Computed properties of La8Zn6AlTl (Fmm2)

This crystal was derived from La4Ga3Al (Pmm2) by replacing 50% of the Al by Tl in an ordered pattern, then replacing Ga by Zn.

VASP relaxed the cell in PBEsol, with PBE PAW potentials (Al, Zn, La, Tl_d), a 450 eV cutoff, Gaussian smearing of 0.1 eV. That geometry also served for r2SCAN (VASP).

Computing times, on virtual CPUs of a shared Intel Xeon server
Method | k-points | One run
PBEsol (VASP) | 5×5×5 | 3.1 min on 16 CPUs
r2SCAN (VASP) | 5×5×5 | 15 min on 16 CPUs
One run is the wall time to compute the 16-atom cell from scratch, at fixed geometry with those k-points, plus any analysis of its bands, orbitals and charges, which differs between methods.

The density of states is a broadened average over interpolated bands, and can be 20% or more from the value at the Fermi level itself.

{"space_group": "Fmm2 (No. 42)", "abc_angstrom": [8.751, 9.389, 20.996], "angles": [90, 90, 90], "sites": [["Tl", "4a", 0, 0, 0.536], ["Al", "4a", 0, 0, 0.0411], ["Zn", "8b", 0.25, 0.25, 0.3515], ["Zn", "8d", 0.2414, 0, 0.108], ["Zn", "8c", 0, 0.2532, 0.2926], ["La", "8b", 0.25, 0.25, 0.498], ["La", "8d", 0.2523, 0, 0.2525], ["La", "8c", 0, 0.2511, 0.1493], ["La", "4a", 0, 0, 0.8908], ["La", "4a", 0, 0, 0.3837]]}

Property | PBEsol | r2SCAN
Formation energy (eV/atom) | −0.234 | n/a
Volume per atom (Å³) | 26.96 | n/a
Density of states within 0.4 eV of E_F (states/eV per atom) | 1.15 | 1.01

It has no band gap in PBEsol. The machine-learned potential PET-MAD-S 1.6 has no result, as it relaxes the crystal to another structure.